CuPtSn8 (C222)

CuPtSn8 was derived from PtSn4 (Ccce) by replacing 50% of the Pt by Cu in an ordered pattern.

How was it computed?
Structure relaxed by r2SCAN in our DFT code. Relaxed separately: the hybrid HSE06 (our DFT code), PBEsol (our DFT code) and the machine-learned potential PET-MAD-S 1.6.

Computing times, on virtual CPUs of a shared AMD EPYC server
Method | k-points | One run
r2SCAN (our DFT code) | 6×6×5 | 2.1 min on 1 CPU
PBEsol (our DFT code) | 6×6×5 | 66 s on 1 CPU
rSCAN (VASP) | 6×6×5 | not given
HSE06 (our DFT code) | 6×6×5 | 75 s on 8 CPUs
PET-MAD-S 1.6 | n/a | under 1 s on 1 CPU
One run is the wall time to compute the 10-atom cell from scratch, at fixed geometry with those k-points, plus any analysis of its bands, orbitals and charges, which differs between methods.

HSE06 tends to make a metal's bands too wide and its moments too large, so a GGA is often nearer to measurement. The density of states is a broadened average over interpolated bands, and can be 20% or more from the value at the Fermi level itself.

What does the calculation predict?
Method | Formation energy (eV/atom) | Volume per atom (Å³) | Bulk modulus (GPa) | Density of states within 0.4 eV of E_F (states/eV per atom)
r2SCAN | −0.039 | 23.98 | n/a | 0.38
HSE06 | −0.098 | 23.85 | n/a | 0.34
PBEsol | −0.176 | 23.41 | 67 | 0.40
PET-MAD-S 1.6 | −0.033 | 24.09 | 55 | n/a

It has no band gap in r2SCAN, and the states at the Fermi level are mainly Sn p. It has none in HSE06 either.

What is known of its stability?
At 0 K, r2SCAN finds no imaginary vibration at the zone centre. Its r2SCAN energy of mixing from PtSn4 and CuSn4 in the Ccce structure is +8 meV/atom.

Where are the atoms?
The crystal is orthorhombic (C222). Its primitive cell in extended XYZ format, in Å:
10
Lattice="3.1924 -5.8592 0 3.1924 5.8592 0 0 0 6.4101" pbc="T T T"
Sn 1.096 -1.485 5.292
Sn 2.074 1.484 4.295
Sn 5.289 1.485 5.292
Sn 4.311 -1.484 4.295
Sn 1.096 1.485 1.118
Sn 2.074 -1.484 2.115
Sn 5.289 -1.485 1.118
Sn 4.311 1.484 2.115
Cu 0 0 3.205
Pt 3.192 0 0